Relaxed structures: TaNbWMo

One point defect at a time was put into TaNbWMo: Mo vacancy; W-on-Mo antisite; Ta vacancy. The perfect cell has 32 atoms. Its lattice was held, and the atoms relaxed.

A neutral Mo vacancy in TaNbWMo (F-43m), 32-atom cell, relaxed in r2SCAN (VASP):
{"group": "F-43m", "cell": {"a": 12.899}, "sites": [["Mo", "4b", 0, 0, 0.5], ["Mo", "24g", 0.0003, 0.25, 0.25], ["Nb", "16e", 0.1226, 0.1226, 0.8774], ["Nb", "16e", 0.126, 0.126, 0.374], ["Ta", "16e", 0.1227, 0.1227, 0.1227], ["Ta", "16e", 0.126, 0.126, 0.626], ["W", "4c", 0.25, 0.25, 0.25], ["W", "4d", 0.25, 0.25, 0.75], ["W", "24f", 0, 0, 0.2514]]}

A neutral Mo vacancy in TaNbWMo (F-43m), 32-atom cell, relaxed in PBEsol (VASP):
{"group": "F-43m", "cell": {"a": 12.807}, "sites": [["Mo", "4b", 0, 0, 0.5], ["Mo", "24g", 0.0003, 0.25, 0.25], ["Nb", "16e", 0.1227, 0.1227, 0.8773], ["Nb", "16e", 0.1259, 0.1259, 0.3741], ["Ta", "16e", 0.1228, 0.1228, 0.1228], ["Ta", "16e", 0.1259, 0.1259, 0.6259], ["W", "4c", 0.25, 0.25, 0.25], ["W", "4d", 0.25, 0.25, 0.75], ["W", "24f", 0, 0, 0.2512]]}

A neutral W-on-Mo antisite in TaNbWMo (F-43m), 32-atom cell, relaxed in r2SCAN (VASP):
{"group": "F-43m", "cell": {"a": 12.899}, "sites": [["Mo", "4b", 0, 0, 0.5], ["Mo", "24g", 0, 0.25, 0.75], ["Nb", "16e", 0.1249, 0.1249, 0.3751], ["Nb", "16e", 0.1253, 0.1253, 0.8747], ["Ta", "16e", 0.1249, 0.1249, 0.6249], ["Ta", "16e", 0.1253, 0.1253, 0.1253], ["W", "4a", 0, 0, 0], ["W", "4c", 0.25, 0.25, 0.25], ["W", "4d", 0.25, 0.25, 0.75], ["W", "24f", 0, 0, 0.2494]]}

A neutral W-on-Mo antisite in TaNbWMo (F-43m), 32-atom cell, relaxed in PBEsol (VASP):
{"group": "F-43m", "cell": {"a": 12.807}, "sites": [["Mo", "4b", 0, 0, 0.5], ["Mo", "24g", 0, 0.25, 0.75], ["Nb", "16e", 0.1249, 0.1249, 0.3751], ["Nb", "16e", 0.1253, 0.1253, 0.8747], ["Ta", "16e", 0.1249, 0.1249, 0.6249], ["Ta", "16e", 0.1253, 0.1253, 0.1253], ["W", "4a", 0, 0, 0], ["W", "4c", 0.25, 0.25, 0.25], ["W", "4d", 0.25, 0.25, 0.75], ["W", "24f", 0, 0, 0.2496]]}

A neutral Ta vacancy in TaNbWMo (F-43m), 32-atom cell, relaxed in r2SCAN (VASP):
{"group": "F-43m", "cell": {"a": 12.899}, "sites": [["Mo", "16e", 0.1224, 0.1224, 0.8776], ["Mo", "16e", 0.1261, 0.1261, 0.3739], ["Nb", "4c", 0.25, 0.25, 0.25], ["Nb", "4d", 0.25, 0.25, 0.75], ["Nb", "24f", 0, 0, 0.2502], ["Ta", "4b", 0, 0, 0.5], ["Ta", "24g", 0.0002, 0.25, 0.25], ["W", "16e", 0.1222, 0.1222, 0.1222], ["W", "16e", 0.1258, 0.1258, 0.6258]]}

A neutral Ta vacancy in TaNbWMo (F-43m), 32-atom cell, relaxed in PBEsol (VASP):
{"group": "F-43m", "cell": {"a": 12.807}, "sites": [["Mo", "16e", 0.1228, 0.1228, 0.8772], ["Mo", "16e", 0.126, 0.126, 0.374], ["Nb", "4c", 0.25, 0.25, 0.25], ["Nb", "4d", 0.25, 0.25, 0.75], ["Nb", "24f", 0, 0, 0.2498], ["Ta", "4b", 0, 0, 0.5], ["Ta", "24g", 0.0002, 0.25, 0.25], ["W", "16e", 0.1226, 0.1226, 0.1226], ["W", "16e", 0.1257, 0.1257, 0.6257]]}
